Orthorhombic Cr3Fe3Ga2 from first principles

This crystal was built from Cr3Fe3Sn2 (Amm2; itself made from Mn3Sn by substitution) by replacing Sn by Ga.

Structure relaxed by PBEsol in the program VASP. Relaxed separately: the machine-learned potential SevenNet-l3i5.

Computing times, on virtual CPUs of a shared server
Method | k-points | One run
PBEsol (VASP) | 8×8×8 | 3.5 min on 6 CPUs
SevenNet-l3i5 | n/a | under 1 s on 1 CPU
One run is the wall time to compute the 8-atom cell from scratch, at fixed geometry with those k-points, plus any analysis of its bands, orbitals and charges, which differs between methods.

The density of states is a broadened average over interpolated bands, and can be 20% or more from the value at the Fermi level itself. The spins were started parallel, and another order may lie lower.

The crystal is orthorhombic (Amm2). Its primitive cell in JSON:
{"lattice_angstrom": [[4.1012, 0.0, 0.0], [0.0, 2.5323, 4.4896], [0.0, -2.5323, 4.4896]], "species": ["Cr", "Cr", "Cr", "Fe", "Fe", "Fe", "Ga", "Ga"], "fractional": [[0.0, 0.1573, 0.1573], [0.5, 0.8529, 0.3052], [0.5, 0.3052, 0.8529], [0.0, 0.1617, 0.6799], [0.0, 0.6799, 0.1617], [0.5, 0.8373, 0.8373], [0.5, 0.3366, 0.3366], [0.0, 0.669, 0.669]]}

At 0 K, SevenNet-l3i5 finds no imaginary vibration in a supercell of 64 atoms.

Property | PBEsol | SevenNet-l3i5
Formation energy (eV/atom) | 0.005 | −0.046
Spin moment per atom (μB) | 0.69 | n/a
Volume per atom (Å³) | 11.66 | 12.02
Bulk modulus (GPa) | n/a | 170
Density of states at E_F (states/eV per atom) | 0.93 | n/a

It has no band gap in PBEsol, and the states at the Fermi level are mainly Cr d and Fe d.